Sb3GaN4 (P3m1)

This crystal was modelled from In3GaN4 (P3m1) by replacing In by Sb.

Method
The geometry is from r2SCAN (VASP, 520 eV cutoff) under symmetry constraints. Single-point runs followed with the hybrid HSE06 (VASP). Values from PBEsol (VASP) and the machine-learned potential MACE-MPA-0 follow a separate relaxation.

Computing times, on virtual CPUs of a shared Intel Xeon server
Method | k-points | One run
r2SCAN (VASP) | 13×13×4 | 6.8 min on 1 CPU
PBEsol (VASP) | 13×13×4 | 2.9 min on 1 CPU
r2SCAN+rVV10 (VASP) | 13×13×4 | 49 min on 1 CPU
HSE06 (VASP) | 7×7×2 | 4.5 min on 16 CPUs
MACE-MPA-0 | n/a | under 1 s on 1 CPU
One run is the wall time to compute the 8-atom cell from scratch, at fixed geometry with those k-points, plus any analysis of its bands, orbitals and charges, which differs between methods.

The cell's proportions changed by 51% as it relaxed. A machine-learned potential finds that this structure, once disturbed, distorts and gains at least 24 meV per atom. Spin-orbit coupling is left out of the properties listed below, though the crystal holds Sb.

Structure
Trigonal, P3m1 (No. 156), with a = 3.242 Å, c = 16.687 Å
N 1a (0, 0, 0.8960), 1a (0, 0, 0.4586), 1b (1/3, 2/3, 0.7493), 1b (1/3, 2/3, 0.1777)
Ga 1a (0, 0, 0.7611)
Sb 1a (0, 0, 0.2386), 1b (1/3, 2/3, 0.9583), 1b (1/3, 2/3, 0.5196)

Properties
Property | Method and value
Band gap (eV) | r2SCAN gives 0.56, HSE06 gives 0.84, PBEsol gives 0.42
Formation energy (eV/atom) | r2SCAN gives 0.376, PBEsol gives 0.359, MACE-MPA-0 gives 0.375
Volume per atom (Å³) | r2SCAN gives 18.99, PBEsol gives 18.01, MACE-MPA-0 gives 20.94
Highest phonon at Γ (cm⁻¹) | r2SCAN gives 674, PBEsol gives 655, MACE-MPA-0 gives 515

In r2SCAN the gap is indirect; the valence edge is mainly N p.

Stability
At 0 K, r2SCAN finds a vibration that is very soft or unstable. In r2SCAN it is unstable against its elements.